Relaxed structures: GaAlN2

One point defect at a time was put into strained GaAlN2: N vacancy (next to 4 Al); Al interstitial. The perfect cell has 32 atoms. Its lattice was held, and the atoms relaxed.

GaAlN2 (P3m1), under +1.6% of biaxial strain in the (0001) plane, relaxed in PBEsol (VASP):
{"group": "P3m1", "cell": {"a": 3.197, "c": 10.096}, "sites": [["Al", "1b", "1/3", "2/3", 0.5008], ["Al", "1c", "2/3", "1/3", 0.7445], ["Ga", "1b", "1/3", "2/3", 0.9952], ["Ga", "1c", "2/3", "1/3", 0.2513], ["N", "1b", "1/3", "2/3", 0.1898], ["N", "1b", "1/3", "2/3", 0.6891], ["N", "1c", "2/3", "1/3", 0.4462], ["N", "1c", "2/3", "1/3", 0.9331]]}

A neutral N vacancy (next to 4 Al) in GaAlN2 (P3m1), under +1.6% of biaxial strain in the (0001) plane, 32-atom cell, spin-polarized, relaxed in PBEsol (VASP):
{"group": "P3m1", "cell": {"a": 6.394, "c": 10.096}, "sites": [["Al", "1a", 0, 0, 0.5101], ["Al", "1c", "2/3", "1/3", 0.745], ["Al", "3d", 0.1678, 0.3357, 0.7425], ["Al", "3d", 0.5006, 0.0012, 0.5009], ["Ga", "1a", 0, 0, 0.995], ["Ga", "1c", "2/3", "1/3", 0.2508], ["Ga", "3d", 0.1662, 0.3325, 0.252], ["Ga", "3d", 0.5001, 0.0003, 0.9949], ["N", "1a", 0, 0, 0.189], ["N", "1c", "2/3", "1/3", 0.4457], ["N", "1c", "2/3", "1/3", 0.9332], ["N", "3d", 0.0004, 0.5002, 0.1896], ["N", "3d", 0.1661, 0.3322, 0.4479], ["N", "3d", 0.1662, 0.3323, 0.9311], ["N", "3d", 0.5008, 0.0016, 0.6886]]}

A neutral Al interstitial in GaAlN2 (P3m1), under +1.6% of biaxial strain in the (0001) plane, 32-atom cell, spin-polarized, relaxed in PBEsol (VASP):
33
Lattice="-3.1971 -5.5375 0 6.3942 0 0 0 0 10.0961" pbc="T T T"
N -0.296 -1.553 1.595
N 3.224 -1.937 1.699
N 1.49 -4.579 1.936
N -1.615 -4.544 1.877
Ga 3.113 -0.151 2.288
Ga 1.409 -1.999 2.369
Ga 3.133 -5.396 2.49
Ga 4.833 -2.699 2.455
Al 0.839 -3.81 3.533
N 0.167 -5.431 4.46
N -1.546 -2.746 4.471
N 0.104 -0.027 4.492
Al -1.535 -4.606 5.031
N 1.721 -3.029 5.044
Al 0.123 -1.855 5.034
Al 3.238 -1.862 5.045
Al 1.827 -4.862 5.405
N -1.534 -4.611 6.912
N 0.038 -1.804 6.934
N 3.263 -1.791 6.94
N 1.663 -4.734 7.183
Al 1.648 -2.798 7.353
Al -1.549 -2.746 7.428
Al 0.11 -0.009 7.582
Al 3.221 -0.007 7.58
N -1.578 -2.766 9.285
N 1.587 -2.731 9.303
N 3.24 -5.434 9.418
N 0.006 -5.504 9.456
Ga -0.024 -1.778 9.85
Ga 3.221 -1.866 9.879
Ga -1.577 -4.546 10.016
Ga 1.61 -4.54 10.019
